Relaxed structures: Ni3Al5

Biaxial strain was applied to Ni3Al5 in the (001) plane. Positive strain is tensile. The atoms and the rest of the lattice relaxed, so that the only stress is the imposed one.

Ni3Al5 (C2/m), relaxed in r2SCAN (VASP):
{"group": "C2/m", "cell": {"a": 10.525, "b": 2.808, "c": 8.736, "beta": 126.81}, "sites": [["Al", "2a", 0, 0, 0], ["Al", "4i", 0.107, 0, 0.3674], ["Al", "4i", 0.2216, 0, 0.7528], ["Ni", "2d", 0, 0.5, 0.5], ["Ni", "4i", 0.1168, 0.5, 0.8839]]}

Ni3Al5 (C2/m), relaxed in PBEsol (VASP):
{"group": "C2/m", "cell": {"a": 10.627, "b": 2.816, "c": 8.722, "beta": 127.06}, "sites": [["Al", "2a", 0, 0, 0], ["Al", "4i", 0.1061, 0, 0.3679], ["Al", "4i", 0.2198, 0, 0.7533], ["Ni", "2d", 0, 0.5, 0.5], ["Ni", "4i", 0.1169, 0.5, 0.8852]]}

Ni3Al5 (C2/m), -3% biaxial strain in the (001) plane, relaxed in r2SCAN (VASP):
{"group": "C2/m", "cell": {"a": 10.208, "b": 2.724, "c": 8.835, "beta": 125.05}, "sites": [["Al", "2a", 0, 0, 0], ["Al", "4i", 0.0266, 0.5, 0.7492], ["Al", "4i", 0.2433, 0.5, 0.6367], ["Ni", "2c", 0, 0, 0.5], ["Ni", "4i", 0.2341, 0.5, 0.1146]]}

Ni3Al5 (C2/m), -3% biaxial strain in the (001) plane, relaxed in PBEsol (VASP):
{"group": "C2/m", "cell": {"a": 10.308, "b": 2.731, "c": 8.84, "beta": 125.18}, "sites": [["Al", "2a", 0, 0, 0], ["Al", "4i", 0.1046, 0, 0.3618], ["Al", "4i", 0.2215, 0, 0.7487], ["Ni", "2d", 0, 0.5, 0.5], ["Ni", "4i", 0.121, 0.5, 0.8881]]}

Ni3Al5 (C2/m), -1.5% biaxial strain in the (001) plane, relaxed in r2SCAN (VASP):
{"group": "C2/m", "cell": {"a": 10.366, "b": 2.766, "c": 8.782, "beta": 126.16}, "sites": [["Al", "2a", 0, 0, 0], ["Al", "4i", 0.1076, 0, 0.3658], ["Al", "4i", 0.2227, 0, 0.7516], ["Ni", "2d", 0, 0.5, 0.5], ["Ni", "4i", 0.1177, 0.5, 0.8839]]}

Ni3Al5 (C2/m), -1.5% biaxial strain in the (001) plane, relaxed in PBEsol (VASP):
{"group": "C2/m", "cell": {"a": 10.468, "b": 2.773, "c": 8.758, "beta": 126.23}, "sites": [["Al", "2a", 0, 0, 0], ["Al", "4i", 0.1062, 0, 0.3656], ["Al", "4i", 0.2213, 0, 0.7515], ["Ni", "2d", 0, 0.5, 0.5], ["Ni", "4i", 0.1185, 0.5, 0.8858]]}

Ni3Al5 (C2/m), +1.5% biaxial strain in the (001) plane, relaxed in r2SCAN (VASP):
{"group": "C2/m", "cell": {"a": 10.682, "b": 2.85, "c": 8.709, "beta": 127.45}, "sites": [["Al", "2a", 0, 0, 0], ["Al", "4i", 0.1061, 0, 0.3689], ["Al", "4i", 0.2198, 0, 0.754], ["Ni", "2d", 0, 0.5, 0.5], ["Ni", "4i", 0.1158, 0.5, 0.8839]]}

Ni3Al5 (C2/m), +1.5% biaxial strain in the (001) plane, relaxed in PBEsol (VASP):
{"group": "C2/m", "cell": {"a": 10.787, "b": 2.858, "c": 8.698, "beta": 127.73}, "sites": [["Al", "2a", 0, 0, 0], ["Al", "4i", 0.1054, 0, 0.3699], ["Al", "4i", 0.218, 0, 0.7548], ["Ni", "2d", 0, 0.5, 0.5], ["Ni", "4i", 0.1155, 0.5, 0.8848]]}

Ni3Al5 (C2/m), +3% biaxial strain in the (001) plane, relaxed in r2SCAN (VASP) (doubtful):
{"group": "C2/m", "cell": {"a": 10.84, "b": 2.892, "c": 8.698, "beta": 128.1}, "sites": [["Al", "2a", 0, 0, 0], ["Al", "4i", 0.1052, 0, 0.3705], ["Al", "4i", 0.218, 0, 0.7553], ["Ni", "2d", 0, 0.5, 0.5], ["Ni", "4i", 0.1147, 0.5, 0.8836]]}

Ni3Al5 (C2/m), +3% biaxial strain in the (001) plane, relaxed in PBEsol (VASP):
{"group": "C2/m", "cell": {"a": 10.946, "b": 2.9, "c": 8.692, "beta": 128.42}, "sites": [["Al", "2a", 0, 0, 0], ["Al", "4i", 0.1049, 0, 0.372], ["Al", "4i", 0.2158, 0, 0.7564], ["Ni", "2d", 0, 0.5, 0.5], ["Ni", "4i", 0.1138, 0.5, 0.884]]}

Ni3Al5 (C2/m), +3% biaxial strain in the (001) plane, other dimensions held, relaxed in r2SCAN (VASP):
{"group": "C2/m", "cell": {"a": 10.84, "b": 2.892, "c": 8.828, "beta": 127.61}, "sites": [["Al", "2a", 0, 0, 0], ["Al", "4i", 0.1044, 0, 0.369], ["Al", "4i", 0.2175, 0, 0.7547], ["Ni", "2d", 0, 0.5, 0.5], ["Ni", "4i", 0.115, 0.5, 0.8844]]}

Ni3Al5 (C2/m), +3% biaxial strain in the (001) plane, other dimensions held, relaxed in PBEsol (VASP):
{"group": "C2/m", "cell": {"a": 10.946, "b": 2.9, "c": 8.815, "beta": 127.86}, "sites": [["Al", "2a", 0, 0, 0], ["Al", "4i", 0.1038, 0, 0.3702], ["Al", "4i", 0.2153, 0, 0.7557], ["Ni", "2d", 0, 0.5, 0.5], ["Ni", "4i", 0.1145, 0.5, 0.8853]]}
